ZrIr2Li (P4/mmm)

This crystal was built from ZrIr2Zn (P4/mmm) by replacing Zn by Li.

Method
r2SCAN: meta-GGA DFT (our DFT code), gave the structure
HSE06: hybrid DFT (our DFT code), relaxed for itself

Computing times, on virtual CPUs of a shared AMD EPYC server
Method | k-points | One run
r2SCAN (our DFT code) | 9×9×11 | 24 s on 1 CPU
LAK (VASP) | 9×9×11 | not given
HSE06 (our DFT code) | 7×7×9 | 30 s on 2 CPUs
One run is the wall time to compute the 4-atom cell from scratch, at fixed geometry with those k-points, plus any analysis of its bands, orbitals and charges, which differs between methods.

The plasma energy is the unscreened one, from the bands' slopes on the Fermi surface, which was sampled on a fine grid of its own, and not on the k-mesh. It is not the plasmon's energy, which is shifted by transitions between bands. Among metals that have been measured, Drude fits to optical data mostly come within 10% of such values for simple and noble metals. They are up to about 40% lower for transition metals and their compounds, and lower still for strongly correlated ones. The mean over directions is a root mean square, and can be far from the value in any one direction: here the values in the basal plane and along c differ by a factor of up to 1.6. Spin-orbit coupling can matter with Ir: in tests on metals with 5d elements, it lowered the plasma energy by 5% typically and 17% at most. The resistivity is only the part that phonons cause in a perfect, ordered crystal, by the Boltzmann equation with harmonic phonons and no thermal expansion. In tests, half of 74 compounds measured 1.1 to 2 times r2SCAN's value, or 1.2 to 2.1 times PBEsol's, in part from their defects. A quarter measured more, carbides often several times as much, and a few about a third less than was computed. Spin-orbit coupling is left out, and can matter with Ir: in tests with Ta, W, Re, Ir and Pt, leaving it out put the resistivity 4 to 36% low. The mean over directions is the inverse of the mean conductivity, and is near a polycrystal's value. HSE06 tends to make a metal's bands too wide and its moments too large, so a GGA is often nearer to measurement.

Structure
The crystal is tetragonal (P4/mmm). Its primitive cell in extended XYZ format, in Å:
4
Lattice="4.1092 0 0 0 4.1092 0 0 0 3.5899" pbc="T T T"
Li 2.055 2.055 0
Zr 0 0 0
Ir 0 2.055 1.795
Ir 2.055 0 1.795

Stability
At 0 K, r2SCAN finds no imaginary vibration in a supercell of 144 atoms.

Properties
Property | r2SCAN | HSE06
Formation energy (eV/atom) | −0.596 | −0.638
Volume per atom (Å³) | 15.15 | 14.99
Resistivity from phonons at 300 K (mean over directions), in μΩ cm | 20.6 | n/a
Drude plasma energy (mean over directions), in eV | 5.42 | n/a

It has no band gap in r2SCAN, and the states at the Fermi level are mainly Ir d. It has none in HSE06 either. Local-orbital vdW-DF2 in the program SIESTA disagrees on the volume per atom, giving 16.61 Å³.